DyMn6Ge6 (P6/mmm)

The starting structure is Materials Project mp-20668.

VASP relaxed the atoms and the lattice in PBE, with PBE PAW potentials (Mn_pv, Ge_d, Dy_3), a 520 eV cutoff, Gaussian smearing of 0.1 eV and 6×6×2 k-points along the computed cell's own vectors. The spins are collinear and spin–orbit coupling is left out, so no moment has an orbital part. An atom's moment is the part within a sphere round it, so the atoms' moments needn't add up to the cell's. In a test, such moments on V to Ni lay typically 0.2 to 0.4 μB from measured ordered moments. In a test, a search of spin orders like the one below ended with antiparallel spins for three in four known antiferromagnets, and with parallel ones for seven in eight ferromagnets.

Computing times, on virtual CPUs of a shared Intel Xeon server
Method | k-points | Work | Runs | Total CPU time
PBE (VASP) | 6×6×2 | 1 cell of 26 atoms, relaxed | 7 | 5.9 h
A total includes any relaxation, mostly from another method's geometry, and further runs for band edges, spin states, other properties or references, whose cells and meshes can differ.

The 4f electrons of Dy are frozen in the core, as in Dy³⁺, so no computed moment includes theirs. By Hund's rules the free ion has 10 μB, from spin and orbit together, and a crystal's field can lower that. The PBE formation energy is against the pure elements, each relaxed by the same method, and has no fitted corrections. In a test on known compounds, such values lay typically 0.05 eV per atom from measured enthalpies, and over 0.18 in one case of ten. It doesn't show whether the crystal is stable against other compounds.

Property | Method and value
Net spin moment of the 26-atom cell, without the 4f electrons of Dy | PBE gives 0.00 μB
Formation energy | PBE gives −0.309 eV/atom
Volume | PBE gives 14.57 Å³ per atom

In PBE the state given has antiparallel spins that cancel, and no gap or one of under 0.1 eV. Its spins started with sizes of 4 μB on Mn. The cell was doubled to hold this order. The crystal was first relaxed from a start with parallel spins, and two other patterns of signs were then tried at that geometry. The lower lay 4 meV per atom of Mn below the first state, so it was relaxed in its turn and is the one given. The first had parallel spins, with a net moment of 23.15 μB for this cell. So small a difference leaves the true order open. The relaxation kept the symmetry of the atoms and their starting spins. Any distortions of under 0.02 Å were then averaged out.

The crystal is hexagonal (P6/mmm). Its 26-atom cell in extended XYZ format, in Å:
26
Lattice="5.1865 0 0 -2.5933 4.4917 0 0 0 16.2557" pbc="T T T"
Mn 1.297 2.246 6.091
Mn -1.297 2.246 2.037
Mn 2.593 0 2.037
Mn 1.297 2.246 2.037
Mn -1.297 2.246 6.091
Mn 2.593 0 6.091
Mn 1.297 2.246 14.219
Mn -1.297 2.246 10.165
Mn 2.593 0 10.165
Mn 1.297 2.246 10.165
Mn -1.297 2.246 14.219
Mn 2.593 0 14.219
Ge 0 0 5.329
Ge 2.593 1.497 0
Ge 0 2.994 0
Ge 2.593 1.497 4.064
Ge 0 2.994 4.064
Ge 0 0 2.799
Ge 0 0 13.456
Ge 2.593 1.497 8.128
Ge 0 2.994 8.128
Ge 2.593 1.497 12.192
Ge 0 2.994 12.192
Ge 0 0 10.927
Dy 0 0 0
Dy 0 0 8.128

Spin moments in μB, without the 4f electrons of Dy, in the same order of atoms:
PBE: 2.11 2.11 2.11 2.11 2.11 2.11 −2.11 −2.11 −2.11 −2.11 −2.11 −2.11 −0.10 0.00 0.00 −0.11 −0.11 −0.10 0.10 0.00 0.00 0.11 0.11 0.10 0.00 0.00

The measured lattice constant a is 5.2077 Å (Schobinger-Papamantellos et al., 1998; one of 2 reports), while PBE gives 5.187 Å. The measured lattice constant c is 8.1515 Å (Schobinger-Papamantellos et al., 1998; one of 2 reports), while PBE gives 8.128 Å. The measured ordered moment of Mn is 1.94 μB at 2 K (quoted by Mazet, 2000; it includes the orbital moment). The measured ordered moment of Dy is 9 μB at 2 K (Venturini et al., 2010; it includes the orbital moment).